Relaxed structures from a DFT study of interstitial Pd in MgO (Fm-3m)

They can include metastable forms and reference structures, such as a clean host or a free molecule. Learned potentials proposed many of the starting structures, and made any amorphous part.

A periodic cell (Mg39O39Pd, charge +2), relaxed in r2SCAN:
79
Lattice="-6.306 4.204 6.306 -6.306 -6.306 4.204 6.306 4.204 6.306" pbc="T T T"
O -2.099 -2.112 2.083
Mg -1.985 -0.054 2.063
O 0.052 0.003 2.061
Mg -1.602 2.581 4.002
Mg -4.201 -4.24 4.174
O -4.237 -2.248 4.192
Mg -2.06 -2.207 4.186
O -1.779 -0.287 4.182
Mg 0.14 -0.022 4.185
Pd -3.149 1.058 4.182
O 0.181 2.142 4.173
Mg 2.163 2.11 4.179
Mg -4.696 -0.466 4.347
O -2.193 2.017 5.949
Mg -6.211 -4.229 6.22
O -4.173 -4.222 6.275
Mg -4.172 -2.175 6.327
O -6.302 -2.096 6.281
O -2.101 -2.127 6.287
Mg -2.028 -0.089 6.296
Mg -6.393 0.035 6.338
O -4.268 -0.048 6.265
O 0.04 0.033 6.295
O -6.352 2.11 6.296
Mg 0.084 2.097 6.278
Mg -4.314 2.169 6.293
O 2.127 2.156 6.333
O 0.023 4.186 6.287
O -4.18 2.104 8.349
O -2.12 4.163 8.328
O -4.157 -2.066 8.383
Mg -2.099 -2.082 8.382
Mg -6.154 -1.952 8.388
O -8.367 -1.943 8.368
Mg -8.402 0.049 8.385
O -6.274 0.039 8.394
Mg -4.177 0.037 8.366
O -2.105 0.042 8.354
Mg -0.004 0.008 8.374
Mg -6.291 2.11 8.406
Mg -2.126 2.1 8.426
O -0.013 2.134 8.377
Mg 2.13 2.056 8.407
Mg -4.187 4.204 8.366
Mg -0.079 4.222 8.384
O 2.204 4.304 8.72
Mg -4.172 -2.088 10.438
O -10.505 -2.078 10.478
O -2.119 -2.093 10.516
Mg -0.008 -2.099 10.461
Mg -8.427 -2.045 10.457
O -8.392 -0.011 10.481
Mg -6.293 0.004 10.493
O -4.193 -0.031 10.513
Mg -2.121 -0.025 10.499
O -0.024 -0.028 10.471
Mg -0.145 1.964 10.48
O -6.236 2.058 10.491
Mg -4.199 2.093 10.482
O -2.142 2.077 10.482
O -4.168 4.205 10.485
Mg -2.156 4.207 10.482
O -0.174 4.177 10.491
O -2.131 6.316 10.483
Mg -0.131 6.34 10.478
O 1.788 6.606 10.483
Mg -2.125 2.188 12.537
Mg -8.413 -0.007 12.572
O -6.337 -0.02 12.573
Mg -4.267 0.1 12.571
O -2.031 0.06 12.599
Mg -6.301 2.108 12.586
O -4.196 2.139 12.579
Mg -4.192 4.223 12.6
O -2.126 4.233 12.59
Mg -2.112 6.317 12.603
O -6.367 2.158 14.682
Mg -4.237 2.22 14.681
O -4.211 4.227 14.69

A periodic cell (Mg39O39Pd, charge +4, atomic moments summing to 1.8 μB), relaxed in r2SCAN:
79
Lattice="-6.306 4.204 6.306 -6.306 -6.306 4.204 6.306 4.204 6.306" pbc="T T T"
Mg -2.009 -0.102 2.031
O -2.092 -2.117 2.092
O 0.03 -0.015 2.086
Mg -4.211 -4.259 4.188
O -4.232 -2.282 4.193
Mg -2.066 -2.232 4.194
Mg -4.744 -0.523 4.166
O -1.805 -0.28 4.192
Mg 0.15 -0.029 4.201
Pd -3.155 1.039 4.188
O 0.2 2.123 4.188
Mg 2.168 2.106 4.188
Mg -1.557 2.623 4.21
O -4.127 0.088 5.97
O -2.155 2.055 6.027
Mg -6.197 -4.254 6.29
O -4.169 -4.245 6.286
Mg -4.162 -2.205 6.282
O -6.306 -2.103 6.289
O -2.1 -2.112 6.282
Mg -1.997 -0.077 6.344
Mg -6.418 0.047 6.29
O 0.03 0.023 6.299
O -6.34 2.113 6.289
Mg 0.109 2.094 6.318
O 2.129 2.146 6.333
Mg -4.303 2.2 6.348
O -8.49 -4.294 6.613
O -4.154 -2.028 8.34
O -6.232 0.046 8.348
O -2.134 4.157 8.35
Mg -2.108 -2.088 8.386
O -8.383 -1.926 8.387
Mg -6.135 -1.933 8.367
Mg -4.164 0.045 8.438
O -2.112 0.038 8.358
Mg -0.005 0.002 8.396
Mg -8.404 0.051 8.393
Mg 2.126 2.018 8.391
Mg -6.283 2.097 8.415
O -4.178 2.087 8.366
Mg -2.12 2.101 8.437
O -0.013 2.122 8.41
Mg -4.188 4.191 8.394
Mg -0.114 4.21 8.363
O 2.148 4.249 8.651
Mg -4.187 -2.104 10.447
Mg -2.144 -0.048 10.448
O -10.521 -2.091 10.489
O -6.293 -2.123 10.475
O -2.13 -2.09 10.522
Mg -0.024 -2.1 10.471
Mg -8.432 -2.02 10.496
O -8.386 -0.016 10.492
Mg -6.303 -0.004 10.491
O -4.196 -0.041 10.527
O -0.076 -0.049 10.538
Mg -0.174 1.929 10.518
O -2.154 2.026 10.544
O -6.248 2.056 10.501
Mg -4.201 2.085 10.502
O -4.166 4.182 10.502
Mg -2.167 4.199 10.495
O -0.198 4.179 10.494
O -2.139 6.326 10.487
Mg -0.15 6.332 10.482
O 1.805 6.584 10.491
Mg -4.313 0.074 12.541
Mg -8.414 -0.015 12.585
O -6.338 -0.024 12.588
Mg -6.306 2.101 12.596
O -4.207 2.109 12.606
Mg -2.145 2.202 12.603
Mg -4.2 4.216 12.607
O -2.14 4.242 12.601
Mg -2.122 6.316 12.594
O -6.366 2.145 14.691
Mg -4.243 2.231 14.694
O -4.228 4.218 14.7

A periodic cell (Mg39O39Pd), relaxed in r2SCAN:
79
Lattice="-6.306 4.204 6.306 -6.306 -6.306 4.204 6.306 4.204 6.306" pbc="T T T"
Mg -1.895 -0.195 1.902
O -2.09 -2.149 2.093
O 0.054 -0.022 2.082
Pd -3.183 1.073 3.251
Mg -4.207 -4.208 4.202
O -4.224 -2.17 4.226
Mg -2.083 -2.141 4.219
Mg 0.056 -0.016 4.215
O 0.078 2.126 4.215
Mg 2.119 2.09 4.206
Mg -4.476 -0.265 4.441
O -1.859 -0.225 4.382
O -4.459 2.345 4.406
Mg -1.828 2.353 4.434
Mg -6.265 -4.2 6.282
O -4.196 -4.211 6.317
O -6.261 -2.063 6.302
O -2.12 -2.136 6.341
Mg -6.36 0.015 6.349
Mg -2.087 -0.003 6.317
O 0.041 0.016 6.335
O -6.361 2.098 6.349
Mg -4.222 2.122 6.321
O 2.12 2.057 6.273
Mg 2.09 4.18 6.272
Mg -4.187 -2.152 6.354
O -4.223 -0.014 6.358
O -2.082 2.128 6.352
Mg 0.061 2.097 6.362
O 1.908 4.007 8.204
Mg -6.25 -2.052 8.389
O -4.192 -2.105 8.414
Mg -2.105 -2.099 8.405
O -8.387 -2.038 8.412
Mg -8.42 0.004 8.404
O -6.306 0.001 8.405
Mg -4.192 0.002 8.401
O -2.115 0.003 8.397
Mg -0.004 0 8.4
Mg -6.266 2.065 8.417
O -4.195 2.104 8.39
Mg -2.104 2.102 8.4
O -0.033 2.067 8.421
Mg 2.091 2.069 8.403
Mg -4.196 4.21 8.398
O -2.109 4.215 8.407
Mg -0.034 4.185 8.394
O -4.218 0.002 10.45
O -10.494 -2.056 10.539
O -6.351 -2.104 10.461
O -2.09 -2.127 10.463
O -8.417 0.007 10.508
Mg -6.35 -0.016 10.464
Mg -2.091 -0.005 10.467
O 0.032 -0.02 10.468
O -6.25 2.048 10.505
Mg -0.064 2.033 10.503
Mg -4.188 2.136 10.456
O -2.121 2.124 10.464
O -4.193 4.202 10.491
Mg -2.117 4.195 10.497
O -0.076 4.181 10.528
O -2.113 6.293 10.505
Mg -0.057 6.327 10.516
Mg -8.424 -2.052 10.55
Mg -4.43 0.211 12.384
O -1.896 0.171 12.403
Mg -8.417 0.001 12.618
O -6.365 0.01 12.584
O -4.218 2.148 12.581
Mg -2.09 2.116 12.588
Mg -6.358 2.154 12.609
Mg -4.199 4.199 12.606
O -2.113 4.19 12.607
Mg -2.119 6.262 12.576
O -6.355 2.148 14.693
Mg -4.223 2.148 14.711
O -4.195 4.206 14.71
Mg -6.26 2.099 16.76

A periodic cell (Mg39O39Pd, charge -2), relaxed in r2SCAN:
79
Lattice="-6.306 4.204 6.306 -6.306 -6.306 4.204 6.306 4.204 6.306" pbc="T T T"
Mg -1.853 -0.237 1.87
O -2.075 -2.193 2.082
O 0.1 -0.043 2.064
Pd -3.158 1.052 3.173
Mg -4.207 -4.213 4.206
Mg -2.102 -2.127 4.214
Mg 0.04 0.001 4.211
O 0.101 2.143 4.237
Mg 2.124 2.091 4.21
O -4.248 -2.196 4.251
Mg -4.465 -0.252 4.434
Mg -1.842 2.347 4.438
O -1.811 -0.277 4.473
O -4.501 2.395 4.464
Mg -6.273 -4.21 6.292
O -4.204 -4.207 6.33
O -6.243 -2.041 6.321
Mg -6.354 0.012 6.346
Mg -2.1 0.014 6.328
O 2.142 2.034 6.251
Mg -4.202 2.113 6.313
Mg 2.102 4.188 6.289
O -2.144 -2.159 6.368
Mg -4.195 -2.14 6.36
O -4.236 -0.021 6.388
O 0.06 0.039 6.364
O -6.374 2.08 6.368
Mg 0.076 2.118 6.381
O -2.059 2.153 6.389
O 1.826 3.926 8.146
Mg -6.257 -2.056 8.393
O -4.189 -2.108 8.429
Mg -2.103 -2.105 8.398
O -8.377 -2.012 8.423
Mg -8.412 -0.001 8.405
O -6.306 -0.002 8.405
Mg -4.199 0.001 8.404
O -2.127 0 8.404
Mg -0.004 -0.001 8.404
O -0.061 2.038 8.445
Mg -6.262 2.057 8.418
O -4.189 2.106 8.38
Mg -2.103 2.104 8.409
Mg 2.095 2.065 8.419
Mg -4.181 4.212 8.395
O -2.103 4.229 8.408
Mg -0.034 4.191 8.408
O -2.064 -2.153 10.423
O -6.371 -2.085 10.445
O -4.23 0.014 10.422
O 0.058 -0.039 10.446
O -2.143 2.151 10.441
Mg -8.42 -2.046 10.543
O -8.422 0.021 10.513
Mg -6.348 -0.015 10.464
Mg -2.097 -0.018 10.475
O -6.236 2.032 10.488
Mg -0.079 2.02 10.525
Mg -4.194 2.133 10.452
O -4.201 4.205 10.48
Mg -2.126 4.192 10.497
O -0.103 4.165 10.547
O -2.107 6.277 10.506
Mg -0.043 6.317 10.503
O -10.471 -2.035 10.562
O -1.826 0.257 12.335
Mg -4.457 0.239 12.378
Mg -8.432 0.007 12.62
O -6.408 0.033 12.568
Mg -2.104 2.116 12.595
Mg -6.382 2.178 12.591
O -4.245 2.191 12.56
Mg -4.206 4.21 12.604
O -2.119 4.179 12.604
Mg -2.113 6.25 12.577
Mg -4.213 2.143 14.697
O -6.374 2.168 14.672
O -4.182 4.205 14.711
Mg -6.235 2.081 16.738

A periodic cell (Mg39O39Pd, charge -1, atomic moments summing to 0.7 μB), relaxed in r2SCAN:
79
Lattice="-6.306 4.204 6.306 -6.306 -6.306 4.204 6.306 4.204 6.306" pbc="T T T"
Mg -1.877 -0.211 1.883
O -2.083 -2.171 2.085
O 0.077 -0.031 2.071
Pd -3.171 1.064 3.216
Mg -4.208 -4.213 4.204
O -4.238 -2.188 4.24
Mg -2.094 -2.131 4.215
Mg 0.045 -0.008 4.212
O 0.095 2.136 4.227
Mg 2.124 2.09 4.208
Mg -4.479 -0.267 4.445
O -1.839 -0.247 4.427
O -4.477 2.367 4.435
Mg -1.825 2.358 4.444
Mg -6.272 -4.206 6.287
O -4.201 -4.21 6.324
O -6.256 -2.055 6.312
Mg -6.36 0.012 6.348
Mg -2.095 0.006 6.32
O 0.05 0.027 6.35
O 2.131 2.047 6.263
Mg -4.211 2.115 6.314
Mg 2.098 4.185 6.279
Mg -4.192 -2.148 6.358
O -2.132 -2.147 6.354
O -4.233 -0.022 6.377
O -6.368 2.088 6.358
O -2.067 2.143 6.376
Mg 0.069 2.107 6.372
O 1.873 3.972 8.176
Mg -6.252 -2.052 8.392
O -4.189 -2.107 8.422
Mg -2.102 -2.102 8.399
O -8.379 -2.021 8.419
Mg -8.416 0.002 8.404
O -6.307 0 8.405
Mg -4.196 0.003 8.402
O -2.12 0.003 8.4
Mg -0.004 -0.001 8.402
Mg -6.266 2.064 8.416
O -4.192 2.106 8.383
Mg -2.102 2.105 8.406
O -0.044 2.054 8.433
Mg 2.095 2.069 8.411
Mg -4.189 4.211 8.395
O -2.105 4.223 8.408
Mg -0.03 4.189 8.402
O -2.076 -2.14 10.439
O -4.224 0.009 10.432
O -6.357 -2.094 10.455
Mg -8.42 -2.047 10.549
O -8.42 0.016 10.51
Mg -6.349 -0.014 10.464
Mg -2.094 -0.011 10.47
O 0.043 -0.029 10.457
O -6.244 2.041 10.496
Mg -0.073 2.026 10.514
Mg -4.192 2.134 10.453
O -2.132 2.136 10.454
O -4.199 4.204 10.485
Mg -2.123 4.193 10.498
O -0.094 4.17 10.539
O -2.107 6.285 10.505
Mg -0.046 6.32 10.508
O -10.481 -2.046 10.551
Mg -4.443 0.224 12.374
O -1.868 0.208 12.37
Mg -8.425 0.004 12.618
O -6.388 0.022 12.574
Mg -2.099 2.112 12.593
Mg -6.369 2.164 12.6
O -4.233 2.171 12.568
Mg -4.204 4.205 12.605
O -2.118 4.183 12.605
Mg -2.115 6.258 12.577
Mg -4.216 2.142 14.703
O -6.364 2.159 14.682
O -4.188 4.204 14.71
Mg -6.247 2.089 16.749

A periodic cell (Mg39O39Pd, charge +1, atomic moments summing to 1 μB), relaxed in r2SCAN:
79
Lattice="-6.306 4.204 6.306 -6.306 -6.306 4.204 6.306 4.204 6.306" pbc="T T T"
O -2.098 -2.126 2.073
Mg -2.024 -0.063 2.082
O 0.049 0.002 2.06
Mg -4.208 -4.235 4.178
O -4.233 -2.246 4.182
Mg -2.05 -2.209 4.186
Mg -4.671 -0.449 4.185
O -1.757 -0.315 4.179
Mg 0.137 -0.034 4.182
Pd -3.148 1.057 4.184
O 0.171 2.139 4.176
Mg 2.155 2.117 4.185
Mg -1.627 2.563 4.163
O -4.244 -0.028 6.223
O -2.049 2.151 6.225
Mg -6.239 -4.227 6.254
O -4.181 -4.212 6.28
O -6.303 -2.096 6.28
Mg -4.175 -2.149 6.301
O -2.104 -2.124 6.289
Mg -2.023 -0.054 6.279
Mg -6.364 0.035 6.305
O 0.046 0.023 6.294
O -6.347 2.112 6.295
Mg 0.066 2.103 6.31
O 2.123 2.116 6.296
Mg -4.275 2.178 6.276
O -4.182 2.108 8.349
O -4.162 -2.06 8.383
Mg -2.11 -2.071 8.385
Mg -6.157 -1.958 8.381
O -8.372 -1.946 8.378
Mg -8.396 0.043 8.382
O -6.264 0.038 8.376
Mg -4.17 0.038 8.37
O -2.11 0.033 8.358
Mg -0.013 0.01 8.378
Mg -6.285 2.11 8.397
Mg -2.109 2.112 8.361
O -0.006 2.11 8.401
Mg 2.117 2.059 8.365
Mg -4.188 4.207 8.371
O -2.115 4.203 8.366
Mg -0.058 4.216 8.351
O 2.057 4.168 8.437
O -10.506 -2.066 10.487
O -6.291 -2.097 10.465
Mg -4.189 -2.099 10.506
O -2.116 -2.095 10.517
Mg -0.013 -2.098 10.469
Mg -8.414 -2.048 10.5
O -8.394 -0.01 10.485
Mg -6.285 0.003 10.488
O -4.188 -0.02 10.508
Mg -2.128 -0.026 10.497
O -0.033 -0.026 10.489
O -6.22 2.04 10.485
Mg -0.141 1.97 10.486
Mg -4.189 2.084 10.481
O -2.137 2.073 10.483
O -4.166 4.2 10.478
Mg -2.147 4.201 10.477
O -0.163 4.179 10.486
O -2.132 6.323 10.49
Mg -0.128 6.352 10.48
O 1.765 6.633 10.483
Mg -8.412 0.002 12.584
O -6.343 -0.011 12.572
O -2.055 0.039 12.643
Mg -4.274 0.065 12.59
Mg -6.301 2.108 12.586
O -4.194 2.136 12.577
Mg -2.123 2.162 12.564
Mg -4.192 4.215 12.588
O -2.116 4.224 12.586
Mg -2.11 6.315 12.597
O -6.384 2.176 14.686
Mg -4.247 2.221 14.681
O -4.21 4.226 14.687

A periodic cell (Mg39O39Pd, charge +2), relaxed in r2SCAN:
79
Lattice="-6.306 4.204 6.306 -6.306 -6.306 4.204 6.306 4.204 6.306" pbc="T T T"
O -2.116 -2.062 2.099
Mg -1.97 0.025 2.245
O 0.019 0.044 2.177
Mg 2.188 2.091 4.149
Mg -4.236 -4.211 4.2
O -4.212 -2.102 4.19
Mg -2.118 -2.102 4.198
Mg 0.017 -0.056 4.248
Mg -4.217 0.004 4.238
O -2.046 0.051 4.236
O -4.252 2.102 4.213
Mg -2.204 2.127 4.245
O 0.078 2.453 4.312
O -6.365 -2.099 6.144
Mg -6.287 -4.177 6.24
Mg -4.185 -2.111 6.188
O -2.058 -2.1 6.241
Mg -6.317 0.042 6.22
O -4.23 -4.207 6.284
O -4.23 0.003 6.266
Mg -2.108 -0.008 6.3
O -0.003 0.032 6.292
O -6.308 2.097 6.307
Mg -4.241 2.1 6.302
O -2.162 2.091 6.31
Mg -6.274 4.2 6.312
O -4.262 4.196 6.32
Mg -2.261 4.204 6.338
O 4.356 4.197 6.331
Mg -0.089 2.089 6.409
O 2.156 2.11 6.37
O -0.342 4.204 6.601
Mg 2.575 4.026 6.781
Mg -6.828 -1.929 7.925
O -3.911 -2.102 8.105
O -6.407 -0.011 8.333
Mg -4.161 0.013 8.295
O -8.609 -2.098 8.373
Mg -1.992 -2.104 8.366
O -2.089 0.009 8.394
Mg -0.011 0 8.403
Mg -8.523 0.059 8.411
Mg -6.324 2.081 8.393
O -4.25 2.069 8.414
Mg -2.146 2.108 8.404
O -0.024 2.097 8.438
Mg -4.238 4.215 8.42
Mg 2.064 2.058 8.483
O -2.194 4.199 8.463
Mg -0.067 4.211 8.518
O 2.11 4.199 8.56
Pd -5.278 -2.102 9.456
O -4.331 -0.35 10.394
O -8.475 0.011 10.488
Mg -2.052 -0.027 10.459
O -0.003 -0.002 10.492
O -6.315 2.066 10.48
O -2.204 2.05 10.469
Mg -0.035 2.096 10.465
Mg -4.268 2.155 10.458
O -4.245 4.239 10.53
Mg -2.137 4.203 10.506
O -0.041 4.2 10.514
O -2.084 6.295 10.521
Mg -0.018 6.309 10.505
Mg -6.442 0.01 10.554
O -4.275 2.055 12.529
Mg -2.286 2.074 12.46
Mg -8.433 -0.001 12.607
O -6.33 0.001 12.624
O -2.125 -0.001 12.608
Mg -6.322 2.089 12.591
Mg -4.234 4.222 12.616
O -2.136 4.16 12.604
Mg -2.035 6.242 12.598
Mg -4.271 -0.03 12.668
O -6.298 2.107 14.691
Mg -4.284 2.103 14.7
O -4.25 4.207 14.703

A periodic cell (Mg39O39Pd, charge +2), relaxed in r2SCAN:
79
Lattice="-6.306 4.204 6.306 -6.306 -6.306 4.204 6.306 4.204 6.306" pbc="T T T"
O -2.1 -2.133 2.086
Mg -2.025 -0.099 2.067
O 0.034 -0.005 2.076
Mg -4.703 -0.481 4.133
Mg -4.215 -4.248 4.191
O -4.235 -2.263 4.184
Mg -2.06 -2.22 4.195
O -1.786 -0.295 4.19
Mg 0.138 -0.035 4.19
Pd -3.159 1.044 4.186
O 0.182 2.131 4.189
Mg 2.163 2.111 4.19
Mg -1.601 2.58 4.254
O -4.164 0.046 6.071
O -2.074 2.125 6.195
Mg -6.237 -4.242 6.29
O -4.187 -4.222 6.288
Mg -4.168 -2.168 6.285
O -6.305 -2.101 6.288
O -2.103 -2.123 6.292
Mg -1.999 -0.066 6.31
Mg -6.382 0.038 6.293
O 0.044 0.019 6.301
O -6.347 2.105 6.3
Mg 0.083 2.096 6.329
O 2.122 2.122 6.31
Mg -4.287 2.196 6.31
O 4.18 4.209 6.32
O -8.449 -4.254 6.509
Mg -2.108 -2.085 8.387
Mg -6.149 -1.955 8.378
O -4.159 -2.042 8.359
O -8.374 -1.944 8.394
Mg -8.402 0.04 8.389
O -6.245 0.038 8.362
Mg -4.165 0.04 8.403
O -2.113 0.026 8.364
Mg -0.013 0 8.392
Mg 2.12 2.03 8.37
Mg -6.289 2.105 8.403
O -4.184 2.093 8.361
Mg -2.116 2.102 8.383
O -0.011 2.11 8.416
Mg -4.196 4.201 8.386
O -2.13 4.183 8.373
Mg -0.091 4.212 8.354
O 2.072 4.179 8.486
O -10.514 -2.076 10.493
O -6.293 -2.107 10.472
Mg -4.193 -2.104 10.495
Mg -0.021 -2.107 10.484
Mg -8.424 -2.035 10.517
O -8.395 -0.014 10.49
Mg -6.299 -0.001 10.496
O -4.198 -0.027 10.524
Mg -2.146 -0.043 10.486
O -0.066 -0.042 10.525
Mg -0.158 1.948 10.507
O -6.241 2.048 10.493
O -2.146 2.041 10.523
Mg -4.197 2.085 10.498
O -4.171 4.191 10.49
Mg -2.161 4.196 10.492
O -0.18 4.173 10.491
O -2.132 6.32 10.497
Mg -0.135 6.338 10.492
O 1.789 6.596 10.495
Mg -8.421 -0.006 12.593
O -6.351 -0.019 12.586
Mg -4.308 0.061 12.579
Mg -6.306 2.1 12.596
O -4.204 2.119 12.594
Mg -2.138 2.158 12.602
Mg -4.193 4.206 12.598
O -2.122 4.215 12.598
Mg -2.117 6.304 12.602
O -6.369 2.153 14.699
Mg -4.244 2.215 14.691
O -4.223 4.213 14.7

A periodic cell (Mg39O39Pd, charge +1, atomic moments summing to 1 μB), relaxed in r2SCAN:
79
Lattice="-6.306 4.204 6.306 -6.306 -6.306 4.204 6.306 4.204 6.306" pbc="T T T"
O -2.146 -2.142 2.122
Mg -2.079 -0.008 2.061
O -0.021 -0.02 2.074
Mg -4.077 -0.004 4.07
O -4.208 -2.101 4.194
O -2.076 0.006 4.164
Mg -0.019 0.008 4.173
O -4.206 2.085 4.202
Mg -2.1 2.125 4.205
O -0.021 2.132 4.202
Mg 2.087 2.091 4.203
Mg -4.36 -4.201 4.336
Mg -2.086 -2.064 4.261
Mg -5.855 0.105 5.851
Mg -6.341 -4.192 6.333
O -4.247 -4.19 6.333
O -6.274 -2.053 6.269
Mg -4.168 -2.108 6.328
O -2.099 -2.095 6.313
O -4.054 0.008 6.269
Mg -2.066 0.014 6.296
O -0.045 0.01 6.292
O -6.271 2.065 6.259
O -2.094 2.124 6.296
Mg -0.024 2.111 6.303
O 2.051 2.119 6.301
Mg -4.14 2.158 6.306
Mg -2.103 4.205 6.337
O -0.008 4.202 6.335
O 4.21 4.175 6.298
Mg 6.283 4.187 6.299
Pd -7.37 -0.147 7.351
O -8.469 -2.057 8.446
O -4.166 -2.112 8.412
Mg -2.098 -2.108 8.404
Mg -4.084 0.01 8.441
O -2.083 -0.001 8.412
Mg -0.061 -0.001 8.418
O 1.927 0.009 8.43
Mg -6.256 2.088 8.445
O -4.175 2.121 8.382
Mg -2.101 2.108 8.4
O -0.028 2.109 8.393
Mg 2.019 2.141 8.373
Mg -4.234 4.206 8.399
O -2.124 4.208 8.381
Mg -0.008 4.211 8.37
O 2.129 4.202 8.378
Mg -6.22 -2.127 8.493
O -5.979 0.001 8.721
Mg -8.888 0.108 8.853
O -4.292 4.21 10.436
Mg -2.158 4.2 10.389
O 0.023 4.205 10.361
Mg -0.02 6.342 10.443
O -10.532 -2.075 10.506
Mg -4.19 -2.084 10.51
Mg -2.1 -0.002 10.522
O -0.049 0.002 10.542
O -6.327 2.115 10.529
Mg -4.223 2.108 10.495
O -2.111 2.096 10.474
Mg -0.034 2.094 10.467
O -2.107 6.313 10.474
O -8.451 0.014 10.649
Mg -6.272 0.011 10.616
O -4.136 0.008 10.571
O -2.449 4.203 12.287
Mg -2.207 2.075 12.525
Mg -2.168 6.287 12.548
Mg -8.428 0.006 12.64
O -6.306 0.008 12.619
Mg -4.2 0.002 12.611
O -2.101 0.02 12.632
Mg -6.326 2.109 12.611
O -4.259 2.089 12.621
Mg -4.347 4.203 12.564
O -6.327 2.093 14.715
Mg -4.263 2.087 14.706

A periodic cell (Mg39O39Pd), relaxed in r2SCAN:
79
Lattice="-6.306 4.204 6.306 -6.306 -6.306 4.204 6.306 4.204 6.306" pbc="T T T"
O 0.154 -0.025 2.107
Mg -1.652 -0.421 2.343
Mg -4.213 0.006 4.121
Mg -2.079 2.126 4.118
Mg -4.191 -4.199 4.197
O -4.178 -2.121 4.203
O 0.049 2.104 4.206
Mg 2.127 2.108 4.194
O -4.284 2.195 4.248
Mg -2.115 -2.17 4.258
O -2.005 -0.07 4.271
Mg 0.093 0.036 4.262
O 4.3 4.131 6.195
Mg 2.041 4.154 6.248
Mg -6.181 -4.162 6.287
O -4.168 -4.19 6.296
O -8.055 -3.863 6.278
Mg -4.186 -2.061 6.29
O -2.12 -2.089 6.312
O -6.216 -2.021 6.282
Mg -6.273 0.014 6.275
O -4.18 0.031 6.268
Mg -2.112 0.035 6.296
O 0.006 0.033 6.309
O -6.29 2.1 6.326
Mg -4.187 2.119 6.278
O -2.106 2.115 6.259
Mg -0.013 2.114 6.305
O 2.111 2.079 6.28
Pd 3.173 5.247 8.148
O -8.411 -2.064 8.394
Mg -6.301 -2.105 8.367
O -4.194 -2.105 8.394
Mg -2.098 -2.103 8.394
Mg -8.383 -0.018 8.397
O -6.287 -0.024 8.376
Mg -4.18 -0.018 8.385
O -2.102 -0.006 8.388
Mg -0.003 0 8.396
O -8.367 1.978 8.416
Mg -6.173 1.983 8.386
O -0.077 2.037 8.396
Mg 2.071 2.011 8.4
O -4.166 2.097 8.37
Mg -2.109 2.092 8.382
O 1.76 3.885 8.382
Mg -4.157 4.199 8.393
O -2.122 4.201 8.384
Mg -0.112 4.177 8.391
O -4.286 0.084 10.414
O -10.495 -2.08 10.506
Mg -8.409 -2.104 10.477
O -6.344 -2.099 10.466
O -8.409 -0.01 10.507
Mg -6.32 -0.01 10.478
O 0.05 -0.003 10.476
Mg -2.029 0.062 10.453
O -6.308 2.122 10.492
Mg -4.18 2.119 10.48
O -2.095 2.144 10.473
Mg 0.021 2.121 10.491
O -4.177 4.212 10.502
Mg -2.104 4.215 10.5
O -0.029 4.23 10.504
O -2.11 6.297 10.495
Mg -0.066 6.309 10.568
Mg -8.438 0.001 12.613
O -6.439 0.042 12.603
Mg -6.409 2.223 12.592
O -4.228 2.24 12.601
Mg -2.053 2.216 12.582
Mg -4.187 4.243 12.607
O -2.088 4.232 12.599
Mg -2.097 6.303 12.601
Mg -4.614 0.416 12.793
O -6.291 2.111 14.668
O -4.194 4.204 14.709
Mg -4.191 2.173 14.758
Mg -6.281 2.109 16.793

A periodic cell (Mg39O39Pd), relaxed in r2SCAN:
79
Lattice="-6.306 4.204 6.306 -6.306 -6.306 4.204 6.306 4.204 6.306" pbc="T T T"
O -2.218 -2.056 1.986
Mg -2.101 -0.011 2.076
O -0.019 -0.018 2.082
Mg -4.331 -4.189 4.221
O -4.251 -2.077 4.173
Mg -2.141 -2.119 4.209
Mg -4.186 0.002 4.186
O -2.093 -0.005 4.165
Mg -0.028 0.003 4.16
O -4.198 2.101 4.223
Mg -2.091 2.123 4.216
O -0.024 2.131 4.211
Mg 2.069 2.124 4.19
Mg -6.278 0.003 6.189
O -4.13 0.008 6.219
Mg -6.326 -4.196 6.319
O -6.324 -2.104 6.262
Mg -4.213 -2.09 6.289
O -2.102 -2.077 6.317
Mg -2.1 0.014 6.26
O -0.047 0.034 6.274
O -6.321 2.118 6.265
Mg -4.202 2.1 6.299
O -2.099 2.142 6.294
Mg -0.017 2.137 6.3
O 2.084 2.082 6.277
Mg 2.149 4.175 6.289
O -4.295 -4.19 6.36
O 0.098 4.182 6.391
Mg -8.878 0.037 7.946
O -5.971 0.01 8.065
O -8.512 -2.134 8.306
Mg -6.281 -2.065 8.366
O -4.173 -2.104 8.406
Mg -2.101 -2.088 8.391
Mg -4.094 0.009 8.359
O -2.086 0.02 8.382
Mg -0.059 0.02 8.385
O 1.925 0.01 8.354
Mg -6.277 2.082 8.365
O -4.171 2.131 8.391
Mg -2.102 2.129 8.387
O -0.026 2.115 8.407
Mg 2.035 2.158 8.394
Mg -4.223 4.228 8.382
O -2.105 4.211 8.417
Mg -0.012 4.19 8.441
O 2.104 4.248 8.406
Pd -7.364 0.004 9.44
O -10.561 -2.108 10.495
Mg -8.455 -2.062 10.522
O -2.095 -2.091 10.48
Mg -0.018 -2.105 10.5
O -4.045 0.015 10.533
Mg -2.06 0.004 10.502
O -0.033 0.004 10.504
Mg -4.163 2.146 10.472
O -2.096 2.111 10.484
Mg -0.017 2.111 10.495
O -4.227 4.229 10.458
Mg -2.119 4.216 10.454
O -0.002 4.211 10.485
O -2.117 6.323 10.503
Mg 0 6.318 10.534
O -6.219 2.157 10.58
O -8.758 0.012 10.817
Mg -5.855 -0.002 10.943
O -2.151 4.209 12.442
Mg -4.351 4.212 12.46
Mg -2.108 6.346 12.546
O -2.072 -0.01 12.612
Mg -6.331 2.144 12.635
O -4.213 2.114 12.596
Mg -2.095 2.084 12.558
Mg -8.453 0.02 12.696
Mg -4.074 0.016 12.732
O -6.275 0.02 12.752
O -6.329 2.117 14.708
Mg -4.26 2.084 14.72
